Relaxed structures: MgLaIrSi2

Films of MgLaIrSi2 with (100) faces were cut to different thicknesses. Each has the bulk's composition, and bare surfaces. The in-plane lattice was held at the bulk's, and all atoms relaxed.

MgLaIrSi2 (I-4m2), relaxed in PBEsol (GPAW):
{"group": "I-4m2", "cell": {"a": 4.118, "c": 10.776}, "sites": [["Ir", "2d", 0, 0.5, 0.75], ["La", "2a", 0, 0, 0], ["Mg", "2c", 0, 0.5, 0.25], ["Si", "4e", 0, 0, 0.3871]]}

MgLaIrSi2 (I-4m2), relaxed in N12 (VASP):
{"group": "I-4m2", "cell": {"a": 4.081, "c": 10.692}, "sites": [["Ir", "2d", 0, 0.5, 0.75], ["La", "2a", 0, 0, 0], ["Mg", "2c", 0, 0.5, 0.25], ["Si", "4e", 0, 0, 0.3884]]}

The (100) surface of MgLaIrSi2 (I-4m2), 6.2 Å film, relaxed in r2SCAN (VASP):
15
Lattice="4.1554 0 0 0 10.7968 0 0 0 17.1177" pbc="T T F"
Si 2.078 9.358 6.236
La 2.078 5.864 6.37
Mg 0 2.594 6.486
Si 2.078 1.067 6.694
Ir 0 8.146 6.688
Ir 2.078 2.741 8.559
Si 0 4.166 8.559
Si 0 6.627 8.559
Mg 2.078 8.14 8.559
La 0 10.644 8.559
Si 2.078 1.067 10.424
Ir 0 8.146 10.43
Mg 0 2.594 10.632
La 2.078 5.864 10.748
Si 2.078 9.358 10.881

The (100) surface of MgLaIrSi2 (I-4m2), 6.2 Å film, relaxed in PBEsol (GPAW):
15
Lattice="4.1178 0 0 0 10.7757 0 0 0 17.1177" pbc="T T F"
Si 2.059 9.338 6.226
La 2.059 5.809 6.424
Mg 0 2.61 6.472
Si 2.059 1.055 6.736
Ir 0 8.136 6.692
Ir 2.059 2.756 8.559
Si 0 4.175 8.559
Si 0 6.614 8.559
Mg 2.059 8.143 8.559
La 0 10.621 8.559
Si 2.059 1.055 10.382
Ir 0 8.136 10.426
Mg 0 2.61 10.646
La 2.059 5.809 10.694
Si 2.059 9.338 10.892

The (100) surface of MgLaIrSi2 (I-4m2), 6.2 Å film, relaxed in N12 (VASP):
15
Lattice="4.0809 0 0 0 10.6915 0 0 0 17.1177" pbc="T T F"
Si 2.04 9.318 6.267
Mg 0 2.575 6.534
La 2.04 5.627 6.506
Si 2.04 1.031 6.737
Ir 0 8.118 6.691
Ir 2.04 2.758 8.559
Si 0 4.195 8.559
Si 0 6.595 8.559
Mg 2.04 8.087 8.559
La 0 10.559 8.559
Si 2.04 1.031 10.381
Ir 0 8.118 10.427
Mg 0 2.575 10.583
La 2.04 5.627 10.612
Si 2.04 9.318 10.851

The (100) surface of MgLaIrSi2 (I-4m2), 8.2 Å film, relaxed in r2SCAN (VASP):
20
Lattice="4.1554 0 0 0 10.7968 0 0 0 19.1765" pbc="T T F"
Mg 0 2.512 6.303
La 2.078 5.998 6.448
Si 2.078 9.31 6.423
Si 2.078 0.981 6.589
Ir 0 8.166 6.893
Si 0 4.23 8.241
Ir 2.078 2.733 8.348
La 0 10.673 8.535
Si 0 6.654 8.747
Mg 2.078 8.126 8.889
Mg 0 2.728 10.288
Si 2.078 1.255 10.43
La 2.078 5.274 10.642
Ir 0 8.132 10.829
Si 2.078 9.629 10.935
Ir 2.078 2.767 12.283
Si 0 6.379 12.588
La 0 0.6 12.728
Si 0 3.911 12.754
Mg 2.078 7.91 12.874

The (100) surface of MgLaIrSi2 (I-4m2), 8.2 Å film, relaxed in PBEsol (GPAW):
20
Lattice="4.1178 0 0 0 10.7757 0 0 0 19.1765" pbc="T T F"
Mg 0 2.526 6.284
Si 2.059 9.28 6.436
La 2.059 5.965 6.497
Si 2.059 0.972 6.625
Ir 0 8.137 6.919
Si 0 4.24 8.237
Ir 2.059 2.75 8.339
La 0 10.647 8.535
Si 0 6.629 8.783
Mg 2.059 8.121 8.901
Mg 0 2.733 10.276
Si 2.059 1.242 10.394
La 2.059 5.26 10.642
Ir 0 8.138 10.838
Si 2.059 9.627 10.94
Ir 2.059 2.749 12.258
Si 0 6.36 12.552
La 0 0.577 12.679
Si 0 3.892 12.741
Mg 2.059 7.913 12.893

The (100) surface of MgLaIrSi2 (I-4m2), 8.2 Å film, relaxed in N12 (VASP):
20
Lattice="4.0809 0 0 0 10.6915 0 0 0 19.1765" pbc="T T F"
Mg 0 2.529 6.362
Si 2.04 9.254 6.438
La 2.04 5.796 6.526
Si 2.04 0.96 6.64
Ir 0 8.097 6.886
Si 0 4.214 8.312
Ir 2.04 2.721 8.38
La 0 10.591 8.568
Si 0 6.578 8.735
Mg 2.04 8.063 8.835
Mg 0 2.718 10.341
Si 2.04 1.232 10.442
La 2.04 5.246 10.609
Ir 0 8.067 10.797
Si 2.04 9.56 10.864
Ir 2.04 2.751 12.29
Si 0 6.305 12.537
La 0 0.45 12.65
Si 0 3.908 12.739
Mg 2.04 7.875 12.814
